Relaxed structures: Ti4N4SO

Shear strain was applied to Ti4N4SO between [100] and [010]. The strain is the decrease of the right angle between them, in hundredths of a radian. Indices refer to the conventional cell of the ordered crystal (Cm). Only the atoms relaxed in the strained cells.

Ti4N4SO (Cm), +1.5% shear strain between [100] and [010], relaxed in PBE:
10
Lattice="-3.0227 -5.3537 0.0001 -2.9427 5.309 0.0001 0.1012 0.0008 -5.3915" pbc="T T T"
N -3.734 -3.2 -4.762
N -3.693 3.145 -4.763
S -4.024 -0.04 -4.218
Ti -2.041 -3.296 -3.895
Ti -2.003 3.275 -3.896
N -2.396 -2.855 -2.074
N -2.357 2.819 -2.077
O -1.114 -0.006 -1.555
Ti -3.971 -3.564 -1.246
Ti -3.936 3.504 -1.246

Ti4N4SO (Cm), +3% shear strain between [100] and [010], relaxed in PBE:
10
Lattice="-3.0627 -5.3761 0.0001 -2.9027 5.2866 0.0001 0.1012 0.0015 -5.3915" pbc="T T T"
N -3.754 -3.228 -4.761
N -3.673 3.117 -4.763
S -4.025 -0.08 -4.218
Ti -2.06 -3.307 -3.895
Ti -1.985 3.264 -3.896
N -2.416 -2.873 -2.073
N -2.337 2.801 -2.079
O -1.114 -0.012 -1.555
Ti -3.988 -3.595 -1.246
Ti -1.015 -1.813 -1.246

Ti4N4SO (Cm), +4.5% shear strain between [100] and [010], relaxed in PBE:
10
Lattice="-3.1027 -5.3985 0.0001 -2.8628 5.2643 0.0001 0.1012 0.0023 -5.3915" pbc="T T T"
N -3.775 -3.256 -4.761
N -3.653 3.088 -4.764
S -4.025 -0.12 -4.217
Ti -2.079 -3.318 -3.895
Ti -1.966 3.253 -3.896
N -2.435 -2.891 -2.072
N -2.317 2.783 -2.08
O -1.113 -0.018 -1.554
Ti -4.005 -3.625 -1.246
Ti -1.038 -1.82 -1.246
